Trigonal GaAl2NSb2 from first principles

GaAl2NSb2 was modelled from GaAl2NAs2 (P3m1; itself made from AlAs by substitution) by replacing As by Sb.

How was it computed?
We optimised the atoms and lattice with plane-wave PBE in VASP, keeping the symmetry. For comparison we relaxed it with the machine-learned potential PET-MAD-S 1.6.

Computing times, on virtual CPUs of a shared server
Method | k-points | One run
PBE (VASP) | 12×12×4 | 2.4 min on 1 CPU
PET-MAD-S 1.6 | n/a | under 1 s on 1 CPU
One run is the wall time to compute the 6-atom cell from scratch, at fixed geometry with those k-points, plus any analysis of its bands, orbitals and charges, which differs between methods.

A machine-learned potential finds that this structure, once disturbed, distorts and gains at least 245 meV per atom. The density of states is a broadened average over interpolated bands, and can be 20% or more from the value at the Fermi level itself.

Where are the atoms?
{"space_group": "P3m1 (No. 156)", "abc_angstrom": [3.976, 3.976, 10.123], "angles": [90, 90, 120], "sites": [["N", "1a", 0, 0, 0.2481], ["Al", "1c", 0.6667, 0.3333, 0.6706], ["Al", "1b", 0.3333, 0.6667, 0.2874], ["Ga", "1a", 0, 0, 0.055], ["Sb", "1c", 0.6667, 0.3333, 0.9342], ["Sb", "1b", 0.3333, 0.6667, 0.5547]]}

What does the calculation predict?
Formation energy (eV/atom): PBE gives 0.092, PET-MAD-S 1.6 gives 0.004
Volume per atom (Å³): PBE gives 23.10, PET-MAD-S 1.6 gives 22.44
Density of states at E_F (states/eV per atom): PBE gives 0.20

It has no band gap in PBE.

What is known of its stability?
At 0 K, PET-MAD-S 1.6 finds it unstable against strain. In PBE it is unstable against its elements.